Crystal record: ZrCoAs (P-42m)

ZrCoAs was derived from ZrCoBi (F-43m) by replacing Bi by As, then rearranging the Zr and As atoms into a pattern of space group P-42m.

How was it computed?
VASP relaxed the cell in PBE, with PBE PAW potentials (Co, As, Zr_sv), a 450 eV cutoff, Gaussian smearing of 0.1 eV. A copy was also relaxed with the machine-learned potential SevenNet-0, r2SCAN (our DFT code) and RPBE (our DFT code).

Computing times, on virtual CPUs of a shared Intel Xeon (Granite Rapids) server
Method | k-points | One run
PBE (VASP) | 5×5×5 | not given
RPBE (our DFT code) | 5×5×5 | 48 s on 1 CPU
r2SCAN (our DFT code) | 5×5×5 | 90 s on 1 CPU
HSEsol (our DFT code) | 3×3×3 | 3 min on 2 CPUs
SevenNet-0 | n/a | under 1 s on 1 CPU
One run is the wall time to compute the 12-atom cell from scratch, at fixed geometry with those k-points, plus any analysis of its bands, orbitals and charges, which differs between methods.

The density of states is a broadened average over interpolated bands, and can be 20% or more from the value at the Fermi level itself. The properties listed below are for a state with no moment on Co.

Where are the atoms?
data_ZrCoAs
_symmetry_space_group_name_H-M 'P-42m'
_symmetry_Int_Tables_number 111
_cell_length_a 6.031
_cell_length_b 6.031
_cell_length_c 5.72
_cell_angle_alpha 90
_cell_angle_beta 90
_cell_angle_gamma 90
loop_
_atom_site_label
_atom_site_fract_x
_atom_site_fract_y
_atom_site_fract_z
Co1 0.2539 0.2539 0.2442
Zr1 0 0 0
Zr2 0 0.5 0.5
As1 0.5 0.5 0
Zr3 0.5 0.5 0.5
As2 0 0.5 0
As3 0 0 0.5

What is known of its stability?
At 0 K, SevenNet-0 finds it unstable against strain. In PBE another ordering, of space group F-43m, lies 409 meV/atom lower.

What does the calculation predict?
Method | Formation energy (eV/atom) | Volume per atom (Å³) | Density of states within 0.4 eV of E_F (states/eV per atom)
PBE | −0.471 | 17.34 | 0.55
SevenNet-0 | −0.502 | 17.27 | n/a
r2SCAN | −0.448 | 17.03 | 0.47
RPBE | n/a | 17.72 | 0.55

It has no band gap in PBE, and the states at the Fermi level are mainly Co d and Zr d.